Relaxed structures: Hf2TiS6

Biaxial strain was applied to a sheet of Hf2TiS6 in its plane. Positive strain is tensile. Only the atoms relaxed in the strained cells.

A sheet of Hf2TiS6, -0.5% biaxial strain in its plane, relaxed in PBEsol (GPAW):
9
Lattice="9.2759 0.0001 0 -0.6647 3.4481 0 0 0 15.9501" pbc="T T F"
S 3.988 0.769 6.49
S 6.701 3.08 6.539
S 0.572 1.898 6.558
Ti 0 0 7.975
Hf 5.999 1.157 7.999
Hf 2.612 2.292 7.952
S 1.911 0.368 9.411
S 8.039 1.55 9.392
S 4.623 2.679 9.46

A sheet of Hf2TiS6, +0.5% biaxial strain in its plane, relaxed in PBEsol (GPAW):
9
Lattice="9.3691 0.0001 0 -0.6714 3.4828 0 0 0 15.9501" pbc="T T F"
S 4.028 0.777 6.506
S 0.579 1.918 6.573
S 6.768 3.111 6.556
Hf 2.638 2.315 7.95
Ti 0 0 7.975
Hf 6.06 1.168 8
S 1.93 0.372 9.394
S 8.119 1.565 9.377
S 4.669 2.706 9.444

A sheet of Hf2TiS6, +1% biaxial strain in its plane, relaxed in PBEsol (GPAW):
9
Lattice="9.4158 0.0001 0 -0.6748 3.5001 0 0 0 15.9501" pbc="T T F"
S 4.048 0.78 6.515
S 0.582 1.927 6.58
S 6.801 3.126 6.564
Hf 2.651 2.326 7.949
Ti 0 0 7.975
Hf 6.09 1.174 8.001
S 1.94 0.374 9.386
S 8.159 1.573 9.37
S 4.693 2.72 9.436
